Relaxed structures: Ga2Al2NP3

Films of Ga2Al2NP3 with (11-20) faces were cut to different thicknesses. Each has the bulk's composition, and bare surfaces. Indices refer to the conventional cell of the ordered crystal (R3m). The in-plane lattice was held at the bulk's, and all atoms relaxed.

Ga2Al2NP3 (R3m), relaxed in r2SCAN:
{"group": "R3m", "cell": {"a": 3.682, "c": 36.159}, "sites": [["Al", "3a", 0, 0, 0.2419], ["Al", "3a", 0, 0, 0.5094], ["Ga", "3a", 0, 0, 0.7528], ["Ga", "3a", 0, 0, 0.9975], ["N", "3a", 0, 0, 0.5617], ["P", "3a", 0, 0, 0.0622], ["P", "3a", 0, 0, 0.3068], ["P", "3a", 0, 0, 0.8176]]}

Ga2Al2NP3 (R3m), relaxed in PBEsol:
{"group": "R3m", "cell": {"a": 3.674, "c": 36.121}, "sites": [["Al", "3a", 0, 0, 0.2417], ["Al", "3a", 0, 0, 0.5095], ["Ga", "3a", 0, 0, 0.7528], ["Ga", "3a", 0, 0, 0.9975], ["N", "3a", 0, 0, 0.562], ["P", "3a", 0, 0, 0.0622], ["P", "3a", 0, 0, 0.3068], ["P", "3a", 0, 0, 0.8176]]}

Ga2Al2NP3 (R3m), relaxed in r2SCAN+D3(BJ):
{"group": "R3m", "cell": {"a": 3.665, "c": 36.027}, "sites": [["Al", "3a", 0, 0, 0.2419], ["Al", "3a", 0, 0, 0.5094], ["Ga", "3a", 0, 0, 0.7528], ["Ga", "3a", 0, 0, 0.9975], ["N", "3a", 0, 0, 0.5618], ["P", "3a", 0, 0, 0.0622], ["P", "3a", 0, 0, 0.3068], ["P", "3a", 0, 0, 0.8176]]}

Ga2Al2NP3 (R3m), relaxed in HSE06:
{"group": "R3m", "cell": {"a": 3.683, "c": 36.207}, "sites": [["Al", "3a", 0, 0, 0.4904], ["Al", "3a", 0, 0, 0.7582], ["Ga", "3a", 0, 0, 0.0026], ["Ga", "3a", 0, 0, 0.2471], ["N", "3a", 0, 0, 0.4383], ["P", "3a", 0, 0, 0.1821], ["P", "3a", 0, 0, 0.6934], ["P", "3a", 0, 0, 0.9378]]}

The (11-20) surface of Ga2Al2NP3 (R3m), 3.7 Å film, relaxed in r2SCAN:
16
Lattice="12.2393 -0.0019 0 -1.1066 6.2804 0 0 0 14.8373" pbc="T T F"
P 9.515 2.926 6.132
P 0.777 1.096 6.238
P 6.085 4.785 6.183
Ga 11.667 2.818 7.017
Ga 8.22 4.615 7.105
Al 2.892 1.251 7.221
N 2.899 6.085 7.285
Al 4.705 6.247 7.359
Al 5.258 3.107 7.479
N 3.452 2.945 7.552
Al 2.339 4.391 7.616
Ga 8.773 1.475 7.732
Ga 11.114 5.958 7.821
P 0.224 4.236 8.599
P 6.639 1.645 8.654
P 8.961 6.066 8.706

The (11-20) surface of Ga2Al2NP3 (R3m), 3.7 Å film, relaxed in PBEsol:
16
Lattice="12.2258 0.0001 0 -1.1044 6.2677 0 0 0 14.8373" pbc="T T F"
P 9.509 2.931 6.119
P 0.77 1.104 6.215
P 6.091 4.776 6.165
Ga 11.649 2.815 7.038
Ga 8.209 4.597 7.13
Al 2.878 1.246 7.226
N 2.898 6.072 7.277
Al 4.71 6.232 7.362
Al 5.262 3.098 7.475
N 3.45 2.938 7.56
Al 2.326 4.379 7.612
Ga 8.761 1.463 7.707
Ga 11.097 5.948 7.799
P 0.217 4.238 8.622
P 6.643 1.642 8.672
P 8.957 6.065 8.718

The (11-20) surface of Ga2Al2NP3 (R3m), 3.7 Å film, relaxed in r2SCAN+D3(BJ):
16
Lattice="12.1942 -0.0001 0 -1.1016 6.252 0 0 0 14.8373" pbc="T T F"
P 9.479 2.914 6.121
P 0.77 1.08 6.227
P 6.066 4.771 6.172
Ga 11.625 2.804 7.012
Ga 8.193 4.6 7.103
Al 2.877 1.245 7.217
N 2.89 6.058 7.284
Al 4.692 6.225 7.36
Al 5.243 3.099 7.478
N 3.441 2.932 7.554
Al 2.326 4.371 7.621
Ga 8.744 1.474 7.734
Ga 11.074 5.93 7.826
P 0.219 4.206 8.611
P 6.617 1.645 8.665
P 8.928 6.04 8.717

The (11-20) surface of Ga2Al2NP3 (R3m), 3.7 Å film, relaxed in HSE06:
16
Lattice="12.255 -0.0001 0 -1.1071 6.2831 0 0 0 14.8373" pbc="T T F"
P 9.528 2.928 6.125
P 0.786 1.094 6.232
P 6.088 4.793 6.182
Ga 11.687 2.819 7.016
Ga 8.227 4.614 7.109
Al 2.899 1.254 7.221
N 2.904 6.09 7.289
Al 4.707 6.254 7.362
N 3.457 2.948 7.548
Al 5.26 3.112 7.475
Al 2.346 4.396 7.616
Ga 8.78 1.472 7.728
Ga 11.133 5.96 7.821
P 0.232 4.236 8.605
P 6.641 1.651 8.655
P 8.974 6.069 8.712

The (11-20) surface of Ga2Al2NP3 (R3m), 5.5 Å film, relaxed in r2SCAN:
24
Lattice="12.2393 -0.0019 0 -1.1066 6.2804 0 0 0 16.6746" pbc="T T F"
P 0.806 1.145 6.19
P 9.457 2.69 6.151
P 5.858 4.246 6.208
Ga 11.703 2.945 6.675
Ga 8.132 4.5 6.71
Al 4.677 6.136 6.779
N 2.878 6.144 6.899
Al 2.998 1.421 6.981
Ga 0.192 0.194 8.337
P 6.673 1.363 8.337
Ga 8.98 1.795 8.337
N 3.404 2.757 8.337
Al 5.249 3.25 8.337
P 0.194 4.414 8.337
Al 2.477 4.964 8.337
P 8.963 5.999 8.337
Al 2.998 1.421 9.693
N 2.878 6.144 9.775
Al 4.677 6.136 9.896
Ga 11.703 2.945 9.999
Ga 8.132 4.5 9.964
P 0.806 1.145 10.484
P 9.457 2.69 10.524
P 5.858 4.246 10.467

The (11-20) surface of Ga2Al2NP3 (R3m), 5.5 Å film, relaxed in PBEsol:
24
Lattice="12.2258 0.0001 0 -1.1044 6.2677 0 0 0 16.6746" pbc="T T F"
P 9.444 2.677 6.144
P 0.797 1.132 6.182
P 5.854 4.224 6.197
Ga 11.687 2.94 6.689
Ga 8.123 4.489 6.727
Al 4.681 6.123 6.79
N 2.873 6.123 6.896
Al 2.988 1.417 6.987
Ga 0.199 0.214 8.337
P 6.672 1.38 8.337
Ga 8.98 1.817 8.337
N 3.38 2.792 8.337
Al 5.243 3.267 8.337
P 0.195 4.415 8.337
Al 2.497 4.913 8.337
P 8.96 6.001 8.337
Al 2.988 1.417 9.688
N 2.873 6.123 9.778
Ga 8.123 4.489 9.948
Al 4.681 6.123 9.885
Ga 11.687 2.94 9.986
P 0.797 1.132 10.493
P 9.444 2.677 10.531
P 5.854 4.224 10.478

The (11-20) surface of Ga2Al2NP3 (R3m), 5.5 Å film, relaxed in r2SCAN+D3(BJ):
24
Lattice="12.1942 -0.0001 0 -1.1016 6.252 0 0 0 16.6746" pbc="T T F"
P 9.421 2.675 6.147
P 0.802 1.135 6.187
P 5.837 4.223 6.204
Ga 11.66 2.936 6.674
Ga 8.104 4.485 6.708
Al 4.663 6.112 6.777
N 2.867 6.113 6.902
Al 2.985 1.418 6.982
Ga 0.193 0.197 8.337
P 6.651 1.36 8.337
Ga 8.95 1.797 8.337
N 3.383 2.763 8.337
Al 5.233 3.244 8.337
P 0.193 4.391 8.337
Al 2.477 4.919 8.337
P 8.931 5.975 8.337
Al 2.985 1.418 9.693
N 2.867 6.113 9.772
Al 4.663 6.112 9.898
Ga 11.66 2.936 10.001
Ga 8.104 4.485 9.966
P 0.802 1.135 10.487
P 9.421 2.675 10.527
P 5.837 4.223 10.471

The (11-20) surface of Ga2Al2NP3 (R3m), 5.5 Å film, relaxed in HSE06:
24
Lattice="12.255 -0.0001 0 -1.1071 6.2831 0 0 0 16.6746" pbc="T T F"
P 9.47 2.69 6.147
P 0.816 1.144 6.188
P 5.857 4.247 6.207
Ga 11.722 2.949 6.672
Ga 8.137 4.502 6.709
Al 4.682 6.139 6.785
N 2.885 6.151 6.899
Al 3.004 1.422 6.985
Ga 0.193 0.196 8.337
P 6.679 1.368 8.337
Ga 8.993 1.796 8.337
N 3.409 2.754 8.337
Al 5.249 3.251 8.337
P 0.2 4.418 8.337
Al 2.48 4.98 8.337
P 8.976 6 8.337
Al 3.004 1.422 9.689
N 2.885 6.151 9.776
Al 4.682 6.139 9.889
Ga 11.722 2.949 10.003
Ga 8.137 4.502 9.966
P 0.816 1.144 10.487
P 9.47 2.69 10.528
P 5.857 4.247 10.467

The (11-20) surface of Ga2Al2NP3 (R3m), 7.3 Å film, relaxed in r2SCAN:
32
Lattice="12.2393 -0.0019 0 -1.1066 6.2804 0 0 0 18.5119" pbc="T T F"
P 0.863 1.152 6.127
P 9.459 2.688 6.105
P 5.822 4.264 6.129
Ga 11.706 2.882 6.743
Ga 8.084 4.452 6.724
Al 4.661 6.104 6.897
Al 2.942 1.383 7.19
N 2.874 6.139 7.157
Ga 0.133 0.069 8.1
Ga 8.932 1.725 8.205
Al 5.257 3.23 8.203
P 8.948 5.961 8.269
P 6.618 1.337 8.391
N 3.401 2.795 8.381
P 0.185 4.344 8.39
Al 2.503 4.842 8.426
P 0.739 1.204 10.122
Al 3.057 1.702 10.086
P 6.065 4.477 10.121
N 2.848 5.935 10.131
P 9.501 2.821 10.243
Al 5.81 0.09 10.309
Ga 8.379 4.865 10.307
Ga -0.42 3.209 10.412
Al 2.388 4.523 11.322
N 3.428 2.998 11.355
Al 5.214 2.964 11.614
Ga 8.637 1.312 11.788
Ga 11.153 6.022 11.769
P 6.375 1.124 12.383
P 0.31 4.292 12.384
P 8.906 5.829 12.407

The (11-20) surface of Ga2Al2NP3 (R3m), 7.3 Å film, relaxed in PBEsol:
32
Lattice="12.2258 0.0001 0 -1.1044 6.2677 0 0 0 18.5119" pbc="T T F"
P 0.856 1.142 6.108
P 9.448 2.678 6.102
P 5.816 4.248 6.11
Ga 8.068 4.434 6.745
Ga 11.691 2.869 6.766
Al 4.67 6.09 6.919
Al 2.924 1.379 7.201
N 2.872 6.124 7.164
Ga 0.135 0.073 8.088
Ga 8.931 1.736 8.209
Al 5.248 3.238 8.196
P 8.942 5.957 8.27
P 6.617 1.352 8.409
N 3.385 2.813 8.377
P 0.187 4.337 8.406
Al 2.515 4.806 8.427
P 0.739 1.203 10.106
Al 3.067 1.672 10.084
P 6.065 4.486 10.103
N 2.833 5.947 10.135
P 9.494 2.823 10.242
Al 5.8 0.105 10.316
Ga 8.378 4.87 10.302
Ga -0.417 3.207 10.424
N 3.425 2.99 11.348
Al 2.372 4.513 11.31
Al 5.222 2.957 11.593
Ga 11.139 6.003 11.745
Ga 8.621 1.3 11.767
P 6.369 1.114 12.402
P 0.304 4.276 12.404
P 8.896 5.811 12.41

The (11-20) surface of Ga2Al2NP3 (R3m), 7.3 Å film, relaxed in r2SCAN+D3(BJ):
32
Lattice="12.1942 -0.0001 0 -1.1016 6.252 0 0 0 18.5119" pbc="T T F"
P 0.861 1.143 6.122
P 9.423 2.674 6.102
P 5.799 4.242 6.125
Ga 11.663 2.871 6.745
Ga 8.054 4.434 6.725
Al 4.646 6.08 6.898
Al 2.928 1.381 7.192
N 2.863 6.109 7.162
Ga 0.134 0.07 8.097
Ga 8.902 1.725 8.205
Al 5.239 3.222 8.202
P 8.916 5.937 8.271
P 6.596 1.335 8.396
N 3.384 2.793 8.382
P 0.184 4.321 8.395
Al 2.499 4.806 8.425
P 0.735 1.195 10.117
Al 3.05 1.68 10.087
P 6.046 4.461 10.116
N 2.833 5.919 10.13
P 9.467 2.811 10.241
Al 5.789 0.096 10.309
Ga 8.351 4.851 10.306
Ga -0.417 3.196 10.415
Al 2.377 4.507 11.32
N 3.414 2.983 11.35
Al 5.197 2.954 11.614
Ga 8.605 1.308 11.787
Ga 11.113 5.997 11.767
P 6.35 1.116 12.387
P 0.31 4.269 12.39
P 8.872 5.8 12.41

The (11-20) surface of Ga2Al2NP3 (R3m), 7.3 Å film, relaxed in HSE06:
32
Lattice="12.255 -0.0001 0 -1.1071 6.2831 0 0 0 18.5119" pbc="T T F"
P 0.874 1.153 6.119
P 9.474 2.692 6.097
P 5.82 4.266 6.127
Ga 11.727 2.885 6.741
Ga 8.088 4.453 6.724
Al 4.666 6.106 6.908
Al 2.946 1.381 7.196
N 2.881 6.143 7.16
Ga 0.136 0.067 8.092
Ga 8.944 1.727 8.199
Al 5.256 3.233 8.204
P 8.961 5.963 8.27
P 6.623 1.342 8.396
N 3.405 2.795 8.381
P 0.193 4.345 8.395
Al 2.509 4.853 8.431
P 0.746 1.203 10.116
Al 3.063 1.712 10.08
P 6.069 4.484 10.116
N 2.851 5.937 10.131
P 9.514 2.822 10.241
Al 5.81 0.091 10.308
Ga 8.39 4.869 10.312
Ga -0.417 3.209 10.42
Al 2.393 4.523 11.316
N 3.434 3.002 11.352
Al 5.219 2.964 11.604
Ga 8.642 1.311 11.788
Ga 11.173 6.027 11.771
P 6.373 1.124 12.384
P 0.321 4.295 12.393
P 8.92 5.834 12.415

The (11-20) surface of Ga2Al2NP3 (R3m), 9.2 Å film, relaxed in r2SCAN:
40
Lattice="12.2393 -0.0019 0 -1.1066 6.2804 0 0 0 20.3492" pbc="T T F"
P 9.432 2.64 6.062
P 5.786 4.213 6.149
P 0.9 1.168 6.163
Ga 11.675 2.869 6.682
Ga 8.074 4.413 6.674
Al 4.61 6.067 6.868
N 2.849 6.134 7.239
Al 2.926 1.363 7.332
Ga 0.153 0.081 8.12
Ga 8.893 1.681 8.175
P 8.951 5.948 8.205
P 6.592 1.292 8.327
Al 5.283 3.223 8.259
P 0.197 4.356 8.271
N 3.393 2.864 8.47
Al 2.513 4.814 8.51
P 0.784 1.197 10.175
Al 2.872 2.289 10.175
P 9.503 2.765 10.175
Ga -0.471 3.193 10.175
P 6.07 4.362 10.175
Ga 8.373 4.792 10.175
N 3.005 5.475 10.175
Al 4.705 6.238 10.175
Al 2.513 4.814 11.839
N 3.393 2.864 11.879
P 6.592 1.292 12.022
Al 5.283 3.223 12.09
P 0.197 4.356 12.078
P 8.951 5.948 12.144
Ga 0.153 0.081 12.229
Ga 8.893 1.681 12.174
Al 2.926 1.363 13.017
N 2.849 6.134 13.11
Al 4.61 6.067 13.481
Ga 11.675 2.869 13.667
Ga 8.074 4.413 13.675
P 0.9 1.168 14.186
P 5.786 4.213 14.2
P 9.432 2.64 14.288

The (11-20) surface of Ga2Al2NP3 (R3m), 9.2 Å film, relaxed in PBEsol:
40
Lattice="12.2258 0.0001 0 -1.1044 6.2677 0 0 0 20.3492" pbc="T T F"
P 9.437 2.64 6.055
P 5.766 4.186 6.136
P 0.881 1.132 6.156
Ga 11.679 2.857 6.698
Ga 8.049 4.388 6.694
Al 4.618 6.051 6.885
N 2.845 6.119 7.235
Al 2.908 1.374 7.32
Ga 0.141 0.072 8.147
Ga 8.916 1.706 8.174
P 8.928 5.936 8.204
P 6.617 1.33 8.305
Al 5.246 3.221 8.257
P 0.21 4.346 8.283
N 3.387 2.81 8.542
Al 2.506 4.839 8.56
Al 5.833 0.075 10.175
P 0.767 1.17 10.175
Al 3.097 1.773 10.175
P 9.494 2.789 10.175
Ga -0.446 3.168 10.175
P 5.994 4.386 10.175
Ga 8.324 4.804 10.175
N 2.874 5.874 10.175
N 3.387 2.81 11.807
Al 2.506 4.839 11.789
P 6.617 1.33 12.044
Al 5.246 3.221 12.092
P 0.21 4.346 12.067
P 8.928 5.936 12.145
Ga 0.141 0.072 12.202
Ga 8.916 1.706 12.175
Al 2.908 1.374 13.029
N 2.845 6.119 13.114
Al 4.618 6.051 13.465
Ga 11.679 2.857 13.652
Ga 8.049 4.388 13.655
P 0.881 1.132 14.193
P 5.766 4.186 14.213
P 9.437 2.64 14.294

The (11-20) surface of Ga2Al2NP3 (R3m), 9.2 Å film, relaxed in r2SCAN+D3(BJ):
40
Lattice="12.1942 -0.0001 0 -1.1016 6.252 0 0 0 20.3492" pbc="T T F"
P 9.394 2.623 6.063
P 5.765 4.19 6.149
P 0.897 1.158 6.162
Ga 11.63 2.857 6.684
Ga 8.045 4.395 6.679
Al 4.598 6.043 6.869
N 2.838 6.105 7.239
Al 2.913 1.36 7.334
Ga 0.153 0.082 8.124
Ga 8.862 1.679 8.181
P 8.92 5.923 8.21
P 6.57 1.288 8.334
Al 5.266 3.214 8.261
P 0.196 4.333 8.274
N 3.379 2.856 8.472
Al 2.504 4.79 8.512
P 0.785 1.187 10.175
Al 2.866 2.273 10.175
P 9.471 2.755 10.175
Ga -0.466 3.177 10.175
P 6.049 4.346 10.175
Ga 8.344 4.776 10.175
N 2.986 5.459 10.175
Al 4.684 6.216 10.175
Al 2.504 4.79 11.837
N 3.379 2.856 11.877
P 6.57 1.288 12.015
Al 5.266 3.214 12.088
P 0.196 4.333 12.075
P 8.92 5.923 12.139
Ga 0.153 0.082 12.225
Ga 8.862 1.679 12.169
Al 2.913 1.36 13.016
N 2.838 6.105 13.11
Al 4.598 6.043 13.48
Ga 11.63 2.857 13.665
Ga 8.045 4.395 13.67
P 0.897 1.158 14.187
P 5.765 4.19 14.2
P 9.394 2.623 14.286
